Crystal record: LuO3 (Cmcm)

LuO3 was built from LaO3 (P21/m) by replacing La by Lu.

We optimised the atoms and lattice with plane-wave r2SCAN in our DFT code, keeping the symmetry. For comparison we relaxed it with the hybrid HSE06 (our DFT code), the machine-learned potential MACE-MPA-0 and mBEEF (VASP).

Computing times, on virtual CPUs of a shared AMD EPYC server
Method | k-points | One run
r2SCAN (our DFT code) | 9×9×9 | 50 s on 1 CPU
r2SCAN (VASP) | 9×9×9 | not given
r2SCAN (our DFT code, second run) | 9×9×9 | 56 s on 1 CPU
mBEEF (VASP) | 9×9×9 | not given
HSE06 (our DFT code) | 7×7×7 | 86 s on 4 CPUs
MACE-MPA-0 | n/a | under 1 s on 1 CPU
One run is the wall time to compute the 8-atom cell from scratch, at fixed geometry with those k-points, plus any analysis of its bands, orbitals and charges, which differs between methods.

HSE06 tends to make a metal's bands too wide and its moments too large, so a GGA is often nearer to measurement. mBEEF is a meta-GGA that was fitted to molecules, solids and adsorption together. The density of states is a broadened average over interpolated bands, and can be 20% or more from the value at the Fermi level itself. A review of the runs doubts the highest phonon at Γ, band gap, density of states, formation energy and volume per atom from PBEsol (our DFT code), PBEsol (SIESTA), r2SCAN (our DFT code), r2SCAN (our DFT code, second run), mBEEF (VASP) and HSE06 (our DFT code), as a missing or small moment may come from starting with too little spin, or none.

The crystal is orthorhombic (Cmcm). Its primitive cell in POSCAR format:
LuO3
1.0
3.857 0 -0.0821
0 3.5907 0
-1.7905 0 6.5291
O Lu
6 2
Direct
0.2569 0.75 0.8574
0.7431 0.25 0.1426
0.6006 0.75 0.8574
0.3994 0.25 0.1426
0.7392 0.75 0.4783
0.2608 0.25 0.5217
0.1625 0.75 0.3249
0.8375 0.25 0.6751

Property | r2SCAN | HSE06 | MACE-MPA-0 | mBEEF
Formation energy (eV/atom) | −2.171 | −1.912 | −2.315 | −2.162
Volume per atom (Å³) | 11.24 | 11.62 | 11.97 | 11.69
Bulk modulus (GPa) | n/a | n/a | 64 | n/a
Density of states at E_F (states/eV per atom) | 1.06 | 0.32 | n/a | 1.03
Highest phonon at Γ (cm⁻¹) | 1188 | n/a | 1044 | n/a

It has no band gap in r2SCAN, and the states at the Fermi level are mainly O p. It has none in HSE06 either. Local-orbital PBEsol in the program SIESTA has no result, as it relaxes the crystal to another structure.

At 0 K, r2SCAN finds it unstable, with imaginary vibration at the zone centre (down to 286i cm⁻¹).